Relaxed structures from a DFT study of P on O's site in ZrO2 (P42/nmc)

They can include metastable forms and reference structures, such as a clean host or a free molecule. Learned potentials proposed many of the starting structures, and made any amorphous part.

A periodic cell (O39PZr20, atomic moments summing to 0.7 μB), relaxed in r2SCAN:
60
Lattice="3.6008 7.2017 -5.2272 3.6008 7.2017 5.2272 7.2017 -3.6008 -5.2272" pbc="T T T"
O 9.679 2.521 -7.93
O 8.109 4.507 -7.671
Zr 6.359 4.433 -6.53
Zr 9.881 4.511 -6.471
O 6.793 6.25 -5.815
O 6.25 2.653 -5.496
O 9.92 6.32 -5.456
O 9.999 2.719 -5.406
O 13.502 9.976 -5.35
O 8.175 4.43 -4.981
O 4.556 4.53 -4.966
O 8.213 8.178 -5.02
O 8.191 1.023 -4.898
O 11.682 8.161 -4.874
Zr 4.563 2.667 -3.957
Zr 8.031 6.345 -4.041
Zr 11.644 10.035 -3.993
Zr 11.688 6.351 -3.873
Zr 8.043 9.898 -3.92
Zr 8.094 -0.628 -3.814
Zr 8.177 2.782 -3.803
Zr 4.298 6.05 -3.596
O 6.295 5.997 -3.034
O 2.757 2.619 -2.917
O 6.327 2.782 -2.889
O 9.811 6.271 -2.876
O 9.895 9.818 -2.868
O 6.364 -0.948 -2.795
O 9.974 2.693 -2.781
O 6.28 9.964 -2.788
O 4.686 0.925 -2.476
O 7.975 8.047 -2.439
O 8.131 0.98 -2.257
O 4.431 4.402 -2.259
O 8.152 4.415 -2.339
O 8.178 11.747 -2.325
O 4.452 7.83 -2.221
O 11.642 7.806 -2.194
Zr 2.793 0.863 -1.607
Zr 6.34 4.528 -1.358
Zr 9.957 4.602 -1.38
Zr 9.775 8.092 -1.394
Zr 6.336 0.942 -1.207
Zr 2.617 4.483 -1.186
Zr 6.223 8.19 -1.248
Zr 6.403 11.801 -1.248
O 6.159 6.316 -0.401
O 6.36 2.76 -0.25
O 2.688 2.653 -0.215
O 9.893 6.392 -0.209
O 6.3 9.987 -0.237
O 8.064 4.598 0.199
O 8.018 8.096 0.178
O 4.516 8.18 0.25
P 1.194 0.811 0.278
O 4.456 4.466 0.315
Zr 4.513 6.333 1.227
Zr 8.22 6.33 1.299
O 6.353 6.46 2.158
O 4.488 8.144 2.733
